Relaxed structures: Y3Sc2InN6

In Y3Sc2InN6, every In atom was replaced by Al or Ga. Each began in the structure of Y3Sc2InN6, and the atoms and the lattice relaxed within its symmetry.

Y3Sc2InN6 (Cmmm), relaxed in SG4 (VASP):
{"group": "Cmmm", "cell": {"a": 4.715, "b": 14.185, "c": 4.687}, "sites": [["In", "2b", 0, 0.5, 0], ["N", "2a", 0, 0, 0], ["N", "2c", 0, 0.5, 0.5], ["N", "4i", 0, 0.325, 0], ["N", "4j", 0, 0.1658, 0.5], ["Sc", "4i", 0, 0.169, 0], ["Y", "2d", 0, 0, 0.5], ["Y", "4j", 0, 0.3335, 0.5]]}

Y3Sc2AlN6 (Cmmm), unstable to distortion according to a learned potential, relaxed in HSE06 (VASP):
{"group": "Cmmm", "cell": {"a": 4.682, "b": 14.008, "c": 4.658}, "sites": [["Al", "2b", 0, 0.5, 0], ["N", "2a", 0, 0, 0], ["N", "2c", 0, 0.5, 0.5], ["N", "4i", 0, 0.347, 0], ["N", "4j", 0, 0.1665, 0.5], ["Sc", "4i", 0, 0.1587, 0], ["Y", "2d", 0, 0, 0.5], ["Y", "4j", 0, 0.3356, 0.5]]}

Y3Sc2AlN6 (Cmmm), unstable to distortion according to a learned potential, relaxed in PBEsol (Quantum ESPRESSO):
{"group": "Cmmm", "cell": {"a": 4.665, "b": 13.941, "c": 4.64}, "sites": [["Al", "2b", 0, 0.5, 0], ["N", "2a", 0, 0, 0], ["N", "2c", 0, 0.5, 0.5], ["N", "4i", 0, 0.3447, 0], ["N", "4j", 0, 0.1666, 0.5], ["Sc", "4i", 0, 0.1605, 0], ["Y", "2d", 0, 0, 0.5], ["Y", "4j", 0, 0.3351, 0.5]]}

Y3Sc2AlN6 (Cmmm), unstable to distortion according to a learned potential, relaxed in r2SCAN (VASP):
{"group": "Cmmm", "cell": {"a": 4.7, "b": 14.065, "c": 4.673}, "sites": [["Al", "2b", 0, 0.5, 0], ["N", "2a", 0, 0, 0], ["N", "2c", 0, 0.5, 0.5], ["N", "4i", 0, 0.3486, 0], ["N", "4j", 0, 0.1666, 0.5], ["Sc", "4i", 0, 0.1581, 0], ["Y", "2d", 0, 0, 0.5], ["Y", "4j", 0, 0.3355, 0.5]]}

Y3Sc2AlN6 (Cmmm), unstable to distortion according to a learned potential, relaxed in SG4 (VASP):
{"group": "Cmmm", "cell": {"a": 4.662, "b": 13.929, "c": 4.637}, "sites": [["Al", "2b", 0, 0.5, 0], ["N", "2a", 0, 0, 0], ["N", "2c", 0, 0.5, 0.5], ["N", "4i", 0, 0.3447, 0], ["N", "4j", 0, 0.1666, 0.5], ["Sc", "4i", 0, 0.1608, 0], ["Y", "2d", 0, 0, 0.5], ["Y", "4j", 0, 0.3352, 0.5]]}

Y3Sc2GaN6 (Cmmm), unstable to distortion according to a learned potential, relaxed in PBEsol (Quantum ESPRESSO):
{"group": "Cmmm", "cell": {"a": 4.678, "b": 14.021, "c": 4.649}, "sites": [["Ga", "2b", 0, 0.5, 0], ["N", "2a", 0, 0, 0], ["N", "2c", 0, 0.5, 0.5], ["N", "4i", 0, 0.3311, 0], ["N", "4j", 0, 0.1661, 0.5], ["Sc", "4i", 0, 0.1662, 0], ["Y", "2d", 0, 0, 0.5], ["Y", "4j", 0, 0.3347, 0.5]]}

Y3Sc2GaN6 (Cmmm), unstable to distortion according to a learned potential, relaxed in r2SCAN (VASP):
{"group": "Cmmm", "cell": {"a": 4.715, "b": 14.103, "c": 4.689}, "sites": [["Ga", "2b", 0, 0.5, 0], ["N", "2a", 0, 0, 0], ["N", "2c", 0, 0.5, 0.5], ["N", "4i", 0, 0.3336, 0], ["N", "4j", 0, 0.1662, 0.5], ["Sc", "4i", 0, 0.1649, 0], ["Y", "2d", 0, 0, 0.5], ["Y", "4j", 0, 0.3349, 0.5]]}

Y3Sc2GaN6 (Cmmm), unstable to distortion according to a learned potential, relaxed in SG4 (VASP):
{"group": "Cmmm", "cell": {"a": 4.676, "b": 14.006, "c": 4.648}, "sites": [["Ga", "2b", 0, 0.5, 0], ["N", "2a", 0, 0, 0], ["N", "2c", 0, 0.5, 0.5], ["N", "4i", 0, 0.3318, 0], ["N", "4j", 0, 0.1661, 0.5], ["Sc", "4i", 0, 0.1658, 0], ["Y", "2d", 0, 0, 0.5], ["Y", "4j", 0, 0.3348, 0.5]]}

Y3Sc2GaN6 (Cmmm), held on the lattice of Y3Sc2InN6, relaxed in HSE06 (VASP):
{"group": "Cmmm", "cell": {"a": 4.735, "b": 14.236, "c": 4.709}, "sites": [["Ga", "2b", 0, 0.5, 0], ["N", "2a", 0, 0, 0], ["N", "2c", 0, 0.5, 0.5], ["N", "4i", 0, 0.3343, 0], ["N", "4j", 0, 0.166, 0.5], ["Sc", "4i", 0, 0.1641, 0], ["Y", "2d", 0, 0, 0.5], ["Y", "4j", 0, 0.335, 0.5]]}

Y3Sc2GaN6 (Cmmm), held on the lattice of Y3Sc2InN6, relaxed in PBEsol (Quantum ESPRESSO):
{"group": "Cmmm", "cell": {"a": 4.716, "b": 14.196, "c": 4.687}, "sites": [["Ga", "2b", 0, 0.5, 0], ["N", "2a", 0, 0, 0], ["N", "2c", 0, 0.5, 0.5], ["N", "4i", 0, 0.33, 0], ["N", "4j", 0, 0.1659, 0.5], ["Sc", "4i", 0, 0.1666, 0], ["Y", "2d", 0, 0, 0.5], ["Y", "4j", 0, 0.3347, 0.5]]}

Y3Sc2GaN6 (Cmmm), held on the lattice of Y3Sc2InN6, relaxed in r2SCAN (VASP):
{"group": "Cmmm", "cell": {"a": 4.753, "b": 14.297, "c": 4.726}, "sites": [["Ga", "2b", 0, 0.5, 0], ["N", "2a", 0, 0, 0], ["N", "2c", 0, 0.5, 0.5], ["N", "4i", 0, 0.3325, 0], ["N", "4j", 0, 0.166, 0.5], ["Sc", "4i", 0, 0.1651, 0], ["Y", "2d", 0, 0, 0.5], ["Y", "4j", 0, 0.3349, 0.5]]}

Y3Sc2GaN6 (Cmmm), held on the lattice of Y3Sc2InN6, relaxed in SG4 (VASP):
{"group": "Cmmm", "cell": {"a": 4.715, "b": 14.185, "c": 4.687}, "sites": [["Ga", "2b", 0, 0.5, 0], ["N", "2a", 0, 0, 0], ["N", "2c", 0, 0.5, 0.5], ["N", "4i", 0, 0.3309, 0], ["N", "4j", 0, 0.1659, 0.5], ["Sc", "4i", 0, 0.1661, 0], ["Y", "2d", 0, 0, 0.5], ["Y", "4j", 0, 0.3348, 0.5]]}
